Relaxed structures: Cs3K2AgSb2

In Cs3K2AgSb2, every Ag atom was replaced by Li or Au. Each began in the structure of Cs3K2AgSb2, and the atoms and the lattice relaxed within its symmetry.

Cs3K2AgSb2 (R-3m), relaxed in rVV10 (VASP):
{"group": "R-3m", "cell": {"a": 6.248, "c": 29.692}, "sites": [["Ag", "3b", 0, 0, 0.5], ["Cs", "3a", 0, 0, 0], ["Cs", "6c", 0, 0, 0.1359], ["K", "6c", 0, 0, 0.2843], ["Sb", "6c", 0, 0, 0.4075]]}

Cs3K2AgSb2 (R-3m), relaxed in r2SCAN+D4 (our DFT code):
{"group": "R-3m", "cell": {"a": 6.238, "c": 29.405}, "sites": [["Ag", "3b", 0, 0, 0.5], ["Cs", "3a", 0, 0, 0], ["Cs", "6c", 0, 0, 0.1368], ["K", "6c", 0, 0, 0.2854], ["Sb", "6c", 0, 0, 0.4085]]}

Cs3K2LiSb2 (R-3m), relaxed in PBEsol (our DFT code):
{"group": "R-3m", "cell": {"a": 6.176, "c": 29.238}, "sites": [["Cs", "3a", 0, 0, 0], ["Cs", "6c", 0, 0, 0.1347], ["K", "6c", 0, 0, 0.2852], ["Li", "3b", 0, 0, 0.5], ["Sb", "6c", 0, 0, 0.41]]}

Cs3K2LiSb2 (R-3m), relaxed in r2SCAN+D4 (our DFT code):
{"group": "R-3m", "cell": {"a": 6.252, "c": 29.4}, "sites": [["Cs", "3a", 0, 0, 0], ["Cs", "6c", 0, 0, 0.1361], ["K", "6c", 0, 0, 0.2859], ["Li", "3b", 0, 0, 0.5], ["Sb", "6c", 0, 0, 0.4106]]}

Cs3K2AuSb2 (R-3m), relaxed in r2SCAN (our DFT code):
{"group": "R-3m", "cell": {"a": 6.25, "c": 29.348}, "sites": [["Au", "3b", 0, 0, 0.5], ["Cs", "3a", 0, 0, 0], ["Cs", "6c", 0, 0, 0.1381], ["K", "6c", 0, 0, 0.2855], ["Sb", "6c", 0, 0, 0.4088]]}

Cs3K2AuSb2 (R-3m), relaxed in rVV10 (VASP):
{"group": "R-3m", "cell": {"a": 6.232, "c": 29.581}, "sites": [["Au", "3b", 0, 0, 0.5], ["Cs", "3a", 0, 0, 0], ["Cs", "6c", 0, 0, 0.1369], ["K", "6c", 0, 0, 0.2842], ["Sb", "6c", 0, 0, 0.4074]]}

Cs3K2AuSb2 (R-3m), relaxed in r2SCAN+D4 (our DFT code):
{"group": "R-3m", "cell": {"a": 6.22, "c": 29.237}, "sites": [["Au", "3b", 0, 0, 0.5], ["Cs", "3a", 0, 0, 0], ["Cs", "6c", 0, 0, 0.1381], ["K", "6c", 0, 0, 0.2854], ["Sb", "6c", 0, 0, 0.4086]]}
